Monoclinic Hf2Pt2Se3Te5 from first principles

The starting structure is that of PtTe2 (P-3m1), with 1/2 of the Pt replaced by Hf and 3/8 of the Te replaced by Se in one ordered arrangement.

How was it computed?
The geometry is from r2SCAN+rVV10 (our DFT code, 500 eV cutoff) under symmetry constraints. Single-point runs followed with the hybrid HSE06 (our DFT code) and the hybrid HSE12s (our DFT code). Values from rVV10 (our DFT code) follow a separate relaxation.

Computing times, on virtual CPUs of a shared Intel Xeon server
Method | k-points | One run
r2SCAN+rVV10 (our DFT code) | 8×5×3 | 3.1 min on 6 CPUs
r2SCAN+rVV10 (VASP) | 8×5×3 | not given
rVV10 (our DFT code) | 8×5×3 | 2.8 min on 4 CPUs
MS-PBEl (VASP) | 8×5×3 | not given
r2SCAN (our DFT code) | 8×5×3 | 3 min on 2 CPUs
HSE06 (our DFT code) | 8×5×3 | 3.3 min on 12 CPUs
HSE12s (our DFT code) | 8×5×3 | 3.3 min on 12 CPUs
One run is the wall time to compute the 12-atom cell from scratch, at fixed geometry with those k-points, plus any analysis of its bands, orbitals and charges, which differs between methods.

HSE06 tends to make a metal's bands too wide and its moments too large, so a GGA is often nearer to measurement. HSE12s tends to make a metal's bands too wide and its moments too large, so a GGA is often nearer to measurement. HSE12s is a refit of the screened hybrid HSE06, with more exact exchange of half the range. The density of states is a broadened average over interpolated bands, and can be 20% or more from the value at the Fermi level itself.

Where are the atoms?
The crystal is monoclinic (Cm). Its primitive cell in fractional coordinates:
a, b, c = 3.887, 6.724, 12.755 Å; α, β, γ = 105.14°, 98.76°, 90°
Se 0.6885 0.3556 0.377
Se 0.4437 0.1124 0.8875
Se 0.9443 0.6084 0.8886
Te 0.0539 0.3831 0.1079
Te 0.1769 0.8455 0.3538
Te 0.5531 0.8886 0.1061
Te 0.8226 0.1543 0.6452
Te 0.3246 0.6595 0.6491
Hf 0.75 0.7446 0.5001
Hf 0.2495 0.2565 0.4991
Pt 0.9955 0.9952 0.9911
Pt 0.4973 0.4963 0.9945

What does the calculation predict?
Method | Formation energy (eV/atom) | Density of states within 0.4 eV of E_F (states/eV per atom)
r2SCAN+rVV10 | −0.753 | 0.18
rVV10 | −0.597 | 0.25
HSE06 | n/a | 0.11
HSE12s | n/a | 0.12